Relaxed structures: In2Ga2SeTe3

Biaxial strain was applied to In2Ga2SeTe3 in the (001) plane. Positive strain is tensile. Indices refer to the conventional cell of the ordered crystal (Fmm2). On the tetragonal axes of the simpler crystal in which Se and Te aren't told apart, (001) is of the type {110}. The atoms and the rest of the lattice relaxed, so that the only stress is the imposed one.

In2Ga2SeTe3 (Fmm2), unstable to distortion according to a learned potential, relaxed in LDA (GPAW):
{"group": "Fmm2", "cell": {"a": 6.494, "b": 11.359, "c": 11.48}, "sites": [["Ga", "8d", 0.2433, 0, 0.4965], ["In", "8b", 0.25, 0.25, 0.2484], ["Se", "4a", 0, 0, 0.3352], ["Te", "4a", 0, 0, 0.6805], ["Te", "8c", 0, 0.1787, 0.9973]]}

In2Ga2SeTe3 (Fmm2), -0.75% biaxial strain in the (001) plane, relaxed in LDA (GPAW):
{"group": "Fmm2", "cell": {"a": 6.446, "b": 11.273, "c": 11.543}, "sites": [["Ga", "8d", 0.2433, 0, 0.4964], ["In", "8b", 0.25, 0.25, 0.2486], ["Se", "4a", 0, 0, 0.3354], ["Te", "4a", 0, 0, 0.6801], ["Te", "8c", 0, 0.1803, 0.9972]]}

In2Ga2SeTe3 (Fmm2), -1.5% biaxial strain in the (001) plane, relaxed in LDA (GPAW):
{"group": "Fmm2", "cell": {"a": 6.397, "b": 11.187, "c": 11.609}, "sites": [["Ga", "8d", 0.2432, 0, 0.4964], ["In", "8b", 0.25, 0.25, 0.2488], ["Se", "4a", 0, 0, 0.3356], ["Te", "4a", 0, 0, 0.6797], ["Te", "8c", 0, 0.1819, 0.9971]]}

In2Ga2SeTe3 (Fmm2), -1.5% biaxial strain in the (001) plane, relaxed in PBE (CP2K):
{"group": "Fmm2", "cell": {"a": 6.643, "b": 11.81, "c": 12.227}, "sites": [["Ga", "8d", 0.2443, 0, 0.4958], ["In", "8b", 0.25, 0.25, 0.2493], ["Se", "4a", 0, 0, 0.3434], ["Te", "4a", 0, 0, 0.672], ["Te", "8c", 0, 0.1753, 0.9973]]}

In2Ga2SeTe3 (Fmm2), -2.25% biaxial strain in the (001) plane, relaxed in LDA (GPAW):
{"group": "Fmm2", "cell": {"a": 6.349, "b": 11.102, "c": 11.677}, "sites": [["Ga", "8d", 0.2431, 0, 0.4963], ["In", "8b", 0.25, 0.25, 0.2491], ["Se", "4a", 0, 0, 0.3358], ["Te", "4a", 0, 0, 0.6792], ["Te", "8c", 0, 0.1835, 0.997]]}

In2Ga2SeTe3 (Fmm2), -2.25% biaxial strain in the (001) plane, other dimensions held, relaxed in LDA (GPAW):
{"group": "Fmm2", "cell": {"a": 6.349, "b": 11.102, "c": 11.479}, "sites": [["Ga", "8d", 0.2431, 0, 0.4962], ["In", "8b", 0.25, 0.25, 0.249], ["Se", "4a", 0, 0, 0.3331], ["Te", "4a", 0, 0, 0.6818], ["Te", "8c", 0, 0.1833, 0.9974]]}

In2Ga2SeTe3 (Fmm2), -2.25% biaxial strain in the (001) plane, other dimensions held, relaxed in PBE (CP2K):
{"group": "Fmm2", "cell": {"a": 6.593, "b": 11.72, "c": 12.113}, "sites": [["Ga", "8d", 0.2444, 0, 0.4956], ["In", "8b", 0.25, 0.25, 0.2493], ["Se", "4a", 0, 0, 0.3412], ["Te", "4a", 0, 0, 0.674], ["Te", "8c", 0, 0.177, 0.9975]]}
